Relaxed structures: SnGe3

Biaxial strain was applied to SnGe3 in the (0001) plane. Positive strain is tensile. Indices refer to the conventional cell of the ordered crystal (R3m). On the cubic axes of the simpler crystal in which Ge and Sn aren't told apart, (0001) is of the type {111}. The atoms and the rest of the lattice relaxed, so that the only stress is the imposed one.

SnGe3 (R3m), relaxed in optB88-vdW (SIESTA):
{"group": "R3m", "cell": {"a": 4.275, "c": 20.991}, "sites": [["Ge", "3a", 0, 0, 0.0043], ["Ge", "3a", 0, 0, 0.3752], ["Ge", "3a", 0, 0, 0.4953], ["Sn", "3a", 0, 0, 0.8752]]}

SnGe3 (R3m), -0.5% biaxial strain in the (0001) plane, relaxed in r2SCAN (our DFT code):
{"group": "R3m", "cell": {"a": 4.16, "c": 20.546}, "sites": [["Ge", "3a", 0, 0, 0.0044], ["Ge", "3a", 0, 0, 0.3754], ["Ge", "3a", 0, 0, 0.4949], ["Sn", "3a", 0, 0, 0.8753]]}

SnGe3 (R3m), -0.5% biaxial strain in the (0001) plane, relaxed in optB88-vdW (SIESTA):
{"group": "R3m", "cell": {"a": 4.253, "c": 21.032}, "sites": [["Ge", "3a", 0, 0, 0.0042], ["Ge", "3a", 0, 0, 0.3753], ["Ge", "3a", 0, 0, 0.495], ["Sn", "3a", 0, 0, 0.8755]]}

SnGe3 (R3m), +0.5% biaxial strain in the (0001) plane, relaxed in optB88-vdW (SIESTA):
{"group": "R3m", "cell": {"a": 4.296, "c": 20.944}, "sites": [["Ge", "3a", 0, 0, 0.5045], ["Ge", "3a", 0, 0, 0.6249], ["Ge", "3a", 0, 0, 0.9956], ["Sn", "3a", 0, 0, 0.125]]}

SnGe3 (R3m), +1% biaxial strain in the (0001) plane, relaxed in optB88-vdW (SIESTA):
{"group": "R3m", "cell": {"a": 4.317, "c": 20.893}, "sites": [["Ge", "3a", 0, 0, 0.0046], ["Ge", "3a", 0, 0, 0.375], ["Ge", "3a", 0, 0, 0.4957], ["Sn", "3a", 0, 0, 0.8748]]}

SnGe3 (R3m), +1% biaxial strain in the (0001) plane, other dimensions held, relaxed in r2SCAN (our DFT code):
{"group": "R3m", "cell": {"a": 4.222, "c": 20.505}, "sites": [["Ge", "3a", 0, 0, 0.0047], ["Ge", "3a", 0, 0, 0.3752], ["Ge", "3a", 0, 0, 0.4954], ["Sn", "3a", 0, 0, 0.8748]]}

SnGe3 (R3m), +1% biaxial strain in the (0001) plane, other dimensions held, relaxed in optB88-vdW (SIESTA):
{"group": "R3m", "cell": {"a": 4.317, "c": 20.99}, "sites": [["Ge", "3a", 0, 0, 0.0045], ["Ge", "3a", 0, 0, 0.3751], ["Ge", "3a", 0, 0, 0.4955], ["Sn", "3a", 0, 0, 0.8749]]}
